Relaxed structures: Sc2FeVO6

Biaxial strain was applied to Sc2FeVO6 in the (0001) plane. Positive strain is tensile. The atoms and the rest of the lattice relaxed, so that the only stress is the imposed one.

Sc2FeVO6 (R3), spin-polarized, relaxed in r2SCAN:
{"group": "R3", "cell": {"a": 5.196, "c": 13.948}, "sites": [["Fe", "3a", 0, 0, 0.2089], ["O", "9b", 0.0412, 0.6874, 0.7703], ["O", "9b", 0.0446, 0.3578, 0.2713], ["Sc", "3a", 0, 0, 0.4934], ["Sc", "3a", 0, 0, 0.9978], ["V", "3a", 0, 0, 0.704]]}

Sc2FeVO6 (R3), spin-polarized, relaxed in HSE06:
{"group": "R3", "cell": {"a": 5.192, "c": 13.939}, "sites": [["Fe", "3a", 0, 0, 0.2082], ["O", "9b", 0.0419, 0.6857, 0.7707], ["O", "9b", 0.0442, 0.3571, 0.2712], ["Sc", "3a", 0, 0, 0.4935], ["Sc", "3a", 0, 0, 0.998], ["V", "3a", 0, 0, 0.7037]]}

Sc2FeVO6 (R3), -0.8% biaxial strain in the (0001) plane, spin-polarized, relaxed in r2SCAN (doubtful: the run may have ended in a false, metastable or unconverged electronic or spin state):
{"group": "R3", "cell": {"a": 5.154, "c": 13.987}, "sites": [["Fe", "3a", 0, 0, 0.2077], ["O", "9b", 0.0402, 0.6909, 0.7699], ["O", "9b", 0.0436, 0.3585, 0.2722], ["Sc", "3a", 0, 0, 0.4954], ["Sc", "3a", 0, 0, 0.9974], ["V", "3a", 0, 0, 0.702]]}

Sc2FeVO6 (R3), -0.8% biaxial strain in the (0001) plane, spin-polarized, relaxed in PBEsol (doubtful):
{"group": "R3", "cell": {"a": 5.101, "c": 13.928}, "sites": [["Fe", "3a", 0, 0, 0.2075], ["O", "9b", 0.0385, 0.6988, 0.7687], ["O", "9b", 0.0479, 0.3628, 0.2731], ["Sc", "3a", 0, 0, 0.4964], ["Sc", "3a", 0, 0, 0.9985], ["V", "3a", 0, 0, 0.701]]}

Sc2FeVO6 (R3), -0.8% biaxial strain in the (0001) plane, spin-polarized, relaxed in HSE06:
{"group": "R3", "cell": {"a": 5.151, "c": 14.039}, "sites": [["Fe", "3a", 0, 0, 0.2075], ["O", "9b", 0.0416, 0.6861, 0.7707], ["O", "9b", 0.0437, 0.3565, 0.2711], ["Sc", "3a", 0, 0, 0.4942], ["Sc", "3a", 0, 0, 0.9983], ["V", "3a", 0, 0, 0.7032]]}

Sc2FeVO6 (R3), -1.6% biaxial strain in the (0001) plane, spin-polarized, relaxed in r2SCAN:
{"group": "R3", "cell": {"a": 5.112, "c": 14.167}, "sites": [["Fe", "3a", 0, 0, 0.2077], ["O", "9b", 0.0402, 0.6884, 0.7702], ["O", "9b", 0.0436, 0.3573, 0.2713], ["Sc", "3a", 0, 0, 0.4949], ["Sc", "3a", 0, 0, 0.9988], ["V", "3a", 0, 0, 0.7029]]}

Sc2FeVO6 (R3), -1.6% biaxial strain in the (0001) plane, spin-polarized, relaxed in PBEsol (doubtful):
{"group": "R3", "cell": {"a": 5.06, "c": 14.041}, "sites": [["Fe", "3a", 0, 0, 0.7934], ["O", "9b", 0.0062, 0.6347, 0.5647], ["O", "9b", 0.019, 0.3049, 0.3935], ["Sc", "3a", 0, 0, 0.001], ["Sc", "3a", 0, 0, 0.5028], ["V", "3a", 0, 0, 0.2994]]}

Sc2FeVO6 (R3), -1.6% biaxial strain in the (0001) plane, spin-polarized, relaxed in HSE06:
{"group": "R3", "cell": {"a": 5.11, "c": 14.146}, "sites": [["Fe", "3a", 0, 0, 0.7929], ["O", "9b", 0.0197, 0.7079, 0.8959], ["O", "9b", 0.0203, 0.3105, 0.3956], ["Sc", "3a", 0, 0, 0.001], ["Sc", "3a", 0, 0, 0.5053], ["V", "3a", 0, 0, 0.2973]]}

Sc2FeVO6 (R3), -2.4% biaxial strain in the (0001) plane, spin-polarized, relaxed in r2SCAN (doubtful):
{"group": "R3", "cell": {"a": 5.071, "c": 14.279}, "sites": [["Fe", "3a", 0, 0, 0.7929], ["O", "9b", 0.0174, 0.6445, 0.5632], ["O", "9b", 0.0195, 0.3098, 0.3954], ["Sc", "3a", 0, 0, 0.0007], ["Sc", "3a", 0, 0, 0.5043], ["V", "3a", 0, 0, 0.2976]]}

Sc2FeVO6 (R3), -2.4% biaxial strain in the (0001) plane, spin-polarized, relaxed in PBEsol (doubtful):
{"group": "R3", "cell": {"a": 5.019, "c": 14.155}, "sites": [["Fe", "3a", 0, 0, 0.2057], ["O", "9b", 0.0377, 0.6984, 0.7686], ["O", "9b", 0.0469, 0.3607, 0.2733], ["Sc", "3a", 0, 0, 0.498], ["Sc", "3a", 0, 0, 0.9995], ["V", "3a", 0, 0, 0.7002]]}

Sc2FeVO6 (R3), -2.4% biaxial strain in the (0001) plane, spin-polarized, relaxed in HSE06:
{"group": "R3", "cell": {"a": 5.068, "c": 14.254}, "sites": [["Fe", "3a", 0, 0, 0.7934], ["O", "9b", 0.0201, 0.7075, 0.8959], ["O", "9b", 0.0202, 0.3111, 0.3957], ["Sc", "3a", 0, 0, 0.0005], ["Sc", "3a", 0, 0, 0.5046], ["V", "3a", 0, 0, 0.2978]]}

Sc2FeVO6 (R3), -2.4% biaxial strain in the (0001) plane, other dimensions held, spin-polarized, relaxed in r2SCAN (doubtful: the run may have ended in a false, metastable or unconverged electronic or spin state):
{"group": "R3", "cell": {"a": 5.071, "c": 13.88}, "sites": [["Fe", "3a", 0, 0, 0.7934], ["O", "9b", 0.0152, 0.6409, 0.563], ["O", "9b", 0.0197, 0.309, 0.3942], ["Sc", "3a", 0, 0, 0.0032], ["Sc", "3a", 0, 0, 0.5046], ["V", "3a", 0, 0, 0.2983]]}

Sc2FeVO6 (R3), -2.4% biaxial strain in the (0001) plane, other dimensions held, spin-polarized, relaxed in PBEsol (doubtful):
{"group": "R3", "cell": {"a": 5.019, "c": 13.817}, "sites": [["Fe", "3a", 0, 0, 0.2058], ["O", "9b", 0.0402, 0.6999, 0.7694], ["O", "9b", 0.0481, 0.3607, 0.2733], ["Sc", "3a", 0, 0, 0.4963], ["Sc", "3a", 0, 0, 0.9977], ["V", "3a", 0, 0, 0.7009]]}

Sc2FeVO6 (R3), -2.4% biaxial strain in the (0001) plane, other dimensions held, spin-polarized, relaxed in HSE06:
{"group": "R3", "cell": {"a": 5.068, "c": 13.931}, "sites": [["Fe", "3a", 0, 0, 0.7933], ["O", "9b", 0.0209, 0.7092, 0.8954], ["O", "9b", 0.0211, 0.3106, 0.3954], ["Sc", "3a", 0, 0, 0.0022], ["Sc", "3a", 0, 0, 0.506], ["V", "3a", 0, 0, 0.2971]]}
